Hf4Nb (P-3m1)

The starting structure is that of Hf (P6_3/mmc), with 1/5 of the Hf replaced by Nb in one ordered arrangement.

Method
GPAW relaxed the cell in LDA, with GPAW's LDA PAW data sets, plane waves to 450 eV, Gaussian smearing of 0.1 eV. That geometry also served for SCAN (VASP). A copy was also relaxed with the machine-learned potential PET-OMat-S.

Computing times, on virtual CPUs of a shared server
Method | k-points | One run
LDA (GPAW) | 12×12×2 | 2.1 min on 8 CPUs
SCAN (VASP) | 12×12×2 | not given
PET-OMat-S | n/a | under 1 s on 1 CPU
One run is the wall time to compute the 10-atom cell from scratch, at fixed geometry with those k-points, plus any analysis of its bands, orbitals and charges, which differs between methods.

A machine-learned potential finds that this structure, once disturbed, distorts and gains at least 47 meV per atom. The density of states is a broadened average over interpolated bands, and can be 20% or more from the value at the Fermi level itself. The k-mesh alone can make changes of about 3% in the density of states, so its trend here is hardly resolved.

Structure
The crystal is trigonal (P-3m1). Its primitive cell in extended XYZ format, in Å:
10
Lattice="3.1372 0 0 -1.5686 2.7169 0 0 0 23.8054" pbc="T T T"
Nb 0 1.811 10.917
Nb 1.569 0.906 12.888
Hf 0 1.811 20.101
Hf 1.569 0.906 22.573
Hf 0 1.811 1.232
Hf 1.569 0.906 3.704
Hf 0 1.811 6.158
Hf 1.569 0.906 8.635
Hf 0 1.811 15.171
Hf 1.569 0.906 17.648

Properties
Method | Formation energy (eV/atom) | Volume per atom (Å³) | Density of states at E_F (states/eV per atom)
LDA | 0.098 | 20.29 | 0.92
PET-OMat-S | 0.088 | 21.75 | n/a
SCAN | n/a | n/a | 0.78

It has no band gap in LDA, and the states at the Fermi level are mainly Hf d and Nb d.

Stability
At 0 K, PET-OMat-S finds it unstable, with imaginary vibration at the zone centre (down to 73i cm⁻¹). In LDA it is unstable against its elements.